Relaxed structures: In2GaAlO6

Biaxial strain was applied to In2GaAlO6 in the (0001) plane. Positive strain is tensile. The atoms and the rest of the lattice relaxed, so that the only stress is the imposed one.

In2GaAlO6 (R3), -1.2% biaxial strain in the (0001) plane, relaxed in PBEsol (VASP):
{"group": "R3", "cell": {"a": 5.173, "c": 13.907}, "sites": [["Al", "3a", 0, 0, 0.8504], ["Ga", "3a", 0, 0, 0.6425], ["In", "3a", 0, 0, 0.1426], ["In", "3a", 0, 0, 0.3559], ["O", "9b", 0.0038, 0.6579, 0.5832], ["O", "9b", 0.0619, 0.3897, 0.4197]]}

In2GaAlO6 (R3), +1.2% biaxial strain in the (0001) plane, relaxed in PBEsol (VASP):
{"group": "R3", "cell": {"a": 5.299, "c": 13.616}, "sites": [["Al", "3a", 0, 0, 0.8513], ["Ga", "3a", 0, 0, 0.6412], ["In", "3a", 0, 0, 0.14], ["In", "3a", 0, 0, 0.3584], ["O", "9b", 0.0023, 0.657, 0.5834], ["O", "9b", 0.0624, 0.391, 0.4197]]}

In2GaAlO6 (R3), +2.4% biaxial strain in the (0001) plane, relaxed in PBEsol (VASP):
{"group": "R3", "cell": {"a": 5.362, "c": 13.482}, "sites": [["Al", "3a", 0, 0, 0.8517], ["Ga", "3a", 0, 0, 0.6407], ["In", "3a", 0, 0, 0.1388], ["In", "3a", 0, 0, 0.3594], ["O", "9b", 0.0017, 0.6567, 0.5835], ["O", "9b", 0.0625, 0.3914, 0.4197]]}

In2GaAlO6 (R3), +2.4% biaxial strain in the (0001) plane, other dimensions held, relaxed in PBEsol (VASP):
{"group": "R3", "cell": {"a": 5.362, "c": 13.758}, "sites": [["Al", "3a", 0, 0, 0.8509], ["Ga", "3a", 0, 0, 0.6415], ["In", "3a", 0, 0, 0.1405], ["In", "3a", 0, 0, 0.3584], ["O", "9b", 0.0015, 0.6568, 0.5833], ["O", "9b", 0.062, 0.391, 0.4197]]}
